Crystal record: GeSn3C6 (R3m)

This crystal was derived from GeSi3C6 (R3m; itself made from C by substitution) by replacing Si by Sn.

Structure relaxed by rev-vdW-DF2 in the program VASP.

Computing times, on virtual CPUs of a shared server
Method | k-points | One run
rev-vdW-DF2 (VASP) | 14×14×14 | 3.7 min on 12 CPUs
One run is the wall time to compute the 10-atom cell from scratch, at fixed geometry with those k-points, plus any analysis of its bands, orbitals and charges, which differs between methods.

A machine-learned potential finds that this structure, once disturbed, distorts and gains at least 238 meV per atom. The density of states is a broadened average over interpolated bands, and can be 20% or more from the value at the Fermi level itself. The formation energy's elemental references include diamond-cubic C.

The crystal is trigonal (R3m). Its primitive cell in POSCAR format:
GeSn3C6
1.0
-1.5179 2.6291 0
1.5179 2.6291 0
-1.5179 -0.8764 -16.4703
C Sn Ge
6 3 1
Direct
0.5715 0.857 0.2855
0.2288 0.5425 0.3137
0.8396 0.3208 0.4811
0.8095 0.3811 0.5716
0.464 0.0719 0.6079
0.435 0.13 0.6951
0.0171 0.9659 0.9488
0.6188 0.7624 0.1436
0.0771 0.8458 0.7687
0.1887 0.6226 0.4339

In rev-vdW-DF2 it is unstable against its elements.

Method | Formation energy (eV/atom) | Volume per atom (Å³) | Density of states at E_F (states/eV per atom)
rev-vdW-DF2 | 0.977 | 13.15 | 0.18

It has no band gap in rev-vdW-DF2, and the states at the Fermi level are mainly Sn p and C p.